Relaxed structures: In2CTe

In In2CTe, one C atom in 7 was replaced by N, P or As. All runs used one cell of 28 atoms, in which the atoms and the lattice relaxed.

In2CTe (R3m), relaxed in PBE (VASP):
{"group": "R3m", "cell": {"a": 4.012, "c": 22.107}, "sites": [["C", "3a", 0, 0, 0.3732], ["In", "3a", 0, 0, 0.0241], ["In", "3a", 0, 0, 0.4728], ["Te", "3a", 0, 0, 0.8799]]}

N substituting for C in In2CTe (R3m), 1 in 7, relaxed in PBE (VASP):
{"group": "R3", "cell": {"a": 10.641, "c": 22.106}, "sites": [["C", "9b", 0.047, 0.8087, 0.4685], ["C", "9b", 0.144, 0.4288, 0.8017], ["In", "3a", 0, 0, 0.4527], ["In", "3a", 0, 0, 0.9011], ["In", "9b", 0.0476, 0.8099, 0.5682], ["In", "9b", 0.0479, 0.8097, 0.1191], ["In", "9b", 0.1395, 0.4246, 0.4522], ["In", "9b", 0.1426, 0.429, 0.9014], ["N", "3a", 0, 0, 0.8035], ["Te", "3a", 0, 0, 0.3084], ["Te", "9b", 0.0478, 0.8097, 0.9746], ["Te", "9b", 0.1431, 0.4289, 0.309]]}

P substituting for C in In2CTe (R3m), 1 in 7, relaxed in PBE (VASP) (doubtful):
{"group": "R3", "cell": {"a": 10.79, "c": 22.167}, "sites": [["C", "9b", 0.0394, 0.2296, 0.579], ["C", "9b", 0.1429, 0.708, 0.9121], ["In", "3a", 0, 0, 0.261], ["In", "3a", 0, 0, 0.8041], ["In", "9b", 0.043, 0.2346, 0.4793], ["In", "9b", 0.0554, 0.2738, 0.9309], ["In", "9b", 0.139, 0.7073, 0.2619], ["In", "9b", 0.1422, 0.7125, 0.8124], ["P", "3a", 0, 0, 0.9176], ["Te", "3a", 0, 0, 0.4056], ["Te", "9b", 0.046, 0.2376, 0.0726], ["Te", "9b", 0.1391, 0.7171, 0.4057]]}

As substituting for C in In2CTe (R3m), 1 in 7, relaxed in PBE (VASP) (doubtful):
{"group": "R3", "cell": {"a": 10.829, "c": 22.179}, "sites": [["As", "3a", 0, 0, 0.7938], ["C", "9b", 0.0401, 0.8098, 0.4692], ["C", "9b", 0.143, 0.4389, 0.802], ["In", "3a", 0, 0, 0.4539], ["In", "3a", 0, 0, 0.9115], ["In", "9b", 0.039, 0.8048, 0.119], ["In", "9b", 0.0457, 0.8085, 0.5688], ["In", "9b", 0.1096, 0.386, 0.4499], ["In", "9b", 0.1417, 0.4326, 0.9017], ["Te", "3a", 0, 0, 0.3086], ["Te", "9b", 0.051, 0.8052, 0.9755], ["Te", "9b", 0.1413, 0.4287, 0.3081]]}
